Relaxed structures: InGaZnO4

In InGaZnO4, one Ga atom in 4 was replaced by Cd, Sn or Pb. All runs used one cell of 28 atoms, in which the atoms and the lattice relaxed.

Cd substituting for Ga in InGaZnO4 (R3m), 1 in 4, spin-polarized, relaxed in PBE (VASP):
{"group": "R3m", "cell": {"a": 6.809, "c": 26.267}, "sites": [["Cd", "3a", 0, 0, 0.7864], ["Ga", "9b", 0.1672, 0.3343, 0.1196], ["In", "3a", 0, 0, 0.0017], ["In", "9b", 0.0025, 0.5012, 0.0012], ["O", "3a", 0, 0, 0.1214], ["O", "3a", 0, 0, 0.2952], ["O", "3a", 0, 0, 0.7043], ["O", "3a", 0, 0, 0.8722], ["O", "9b", 0.0019, 0.5009, 0.71], ["O", "9b", 0.0055, 0.5027, 0.8652], ["O", "9b", 0.0299, 0.515, 0.1247], ["O", "9b", 0.1668, 0.3337, 0.628], ["Zn", "3a", 0, 0, 0.2183], ["Zn", "9b", 0.0051, 0.5025, 0.218]]}

Pb substituting for Ga in InGaZnO4 (R3m), 1 in 4, spin-polarized, relaxed in PBE (VASP):
{"group": "R3m", "cell": {"a": 6.84, "c": 26.518}, "sites": [["Ga", "9b", 0.0022, 0.5011, 0.7861], ["In", "3a", 0, 0, 0.0016], ["In", "9b", 0.0034, 0.5017, 0.0014], ["O", "3a", 0, 0, 0.121], ["O", "3a", 0, 0, 0.2952], ["O", "3a", 0, 0, 0.7051], ["O", "3a", 0, 0, 0.8732], ["O", "9b", 0.0014, 0.5007, 0.2957], ["O", "9b", 0.0034, 0.5017, 0.8638], ["O", "9b", 0.0035, 0.5017, 0.71], ["O", "9b", 0.033, 0.5165, 0.1213], ["Pb", "3a", 0, 0, 0.7887], ["Zn", "3a", 0, 0, 0.2185], ["Zn", "9b", 0.0106, 0.5053, 0.2206]]}
